Relaxed structures: AlAsN2O

Films of AlAsN2O with (010) faces were cut to different thicknesses. Each has the bulk's composition, and bare surfaces. Indices refer to the conventional cell of the ordered crystal (Cc). The in-plane lattice was held at the bulk's, and all atoms relaxed.

AlAsN2O (Cc), relaxed in PBEsol:
{"group": "Cc", "cell": {"a": 9.365, "b": 5.799, "c": 5.062, "beta": 91.43}, "sites": [["Al", "4a", 0.1744, 0.1496, 0.218], ["As", "4a", 0.3243, 0.3456, 0.7361], ["N", "4a", 0.2146, 0.1348, 0.8654], ["N", "4a", 0.2882, 0.3789, 0.3875], ["O", "4a", 0.4985, 0.2789, 0.8004]]}

The (010) surface of AlAsN2O (Cc), 5.8 Å film, relaxed in PBEsol:
20
Lattice="5.0621 -0.0004 0 -0.2319 9.362 0 0 0 17.3946" pbc="T T F"
N 4.421 2.012 6.489
N 4.192 7.506 6.5
O 1.434 9.299 6.543
Al 1.017 1.529 6.863
As 0.714 7.787 6.93
O 3.893 4.664 7.499
As 3.776 2.976 7.741
Al 3.477 6.336 7.761
N 1.699 6.795 7.941
N 2.018 2.584 7.996
N 4.549 2.584 9.399
N 4.23 6.795 9.453
Al 0.946 6.336 9.634
As 1.245 2.977 9.653
O 1.362 4.664 9.895
Al 3.548 1.529 10.532
As 3.245 7.787 10.465
N 1.89 2.012 10.906
N 1.661 7.506 10.895
O 3.965 9.299 10.852

The (010) surface of AlAsN2O (Cc), 8.7 Å film, relaxed in PBEsol:
30
Lattice="5.0621 -0.0004 0 -0.2319 9.362 0 0 0 20.2936" pbc="T T F"
N 4.365 2.009 6.467
N 4.212 7.523 6.544
O 1.435 9.315 6.521
Al 0.959 1.518 6.831
As 0.73 7.813 6.969
O 3.805 4.678 7.4
As 3.723 2.999 7.7
Al 3.502 6.357 7.812
N 1.958 2.587 7.966
N 1.73 6.844 7.99
N 4.462 2.693 9.369
N 4.242 6.637 9.515
As 1.159 2.995 9.556
Al 0.982 6.292 9.617
O 1.487 4.633 9.91
O 3.902 9.314 10.384
Al 3.629 1.61 10.677
As 3.574 7.676 10.738
N 1.827 1.956 10.778
N 1.815 7.374 10.925
N 4.377 2.163 12.304
N 4.374 7.267 12.327
Al 1.087 1.676 12.482
As 1.076 7.68 12.593
O 1.158 9.359 12.893
As 3.377 3.132 13.324
Al 3.374 6.199 13.462
N 1.797 2.842 13.75
O 4.082 4.634 13.772
N 1.718 6.69 13.826

The (010) surface of AlAsN2O (Cc), 11.6 Å film, relaxed in PBEsol:
40
Lattice="5.0621 -0.0004 0 -0.2319 9.362 0 0 0 23.1925" pbc="T T F"
N 4.37 2 6.5
N 4.192 7.511 6.509
O 1.419 9.311 6.496
Al 0.968 1.515 6.85
As 0.706 7.813 6.941
O 3.789 4.671 7.397
As 3.727 2.996 7.728
Al 3.479 6.353 7.785
N 1.967 2.567 7.997
N 1.708 6.849 7.965
N 4.467 2.721 9.401
N 4.216 6.649 9.487
As 1.163 3.011 9.573
Al 0.953 6.292 9.583
O 1.495 4.654 9.876
O 3.838 9.338 10.292
Al 3.644 1.642 10.719
As 3.548 7.704 10.692
N 1.845 2.008 10.816
N 1.786 7.375 10.896
N 4.318 7.375 12.296
N 4.376 2.007 12.376
Al 1.113 1.642 12.473
As 1.017 7.704 12.5
O 1.306 9.338 12.901
O 4.026 4.654 13.316
As 3.694 3.011 13.62
Al 3.484 6.292 13.61
N 1.685 6.649 13.705
N 1.936 2.721 13.791
N 4.498 2.566 15.196
N 4.239 6.849 15.228
Al 0.947 6.354 15.407
As 1.196 2.996 15.465
O 1.258 4.671 15.795
Al 3.499 1.515 16.343
As 3.237 7.813 16.251
N 1.839 2.001 16.692
N 1.661 7.511 16.683
O 3.95 9.311 16.696
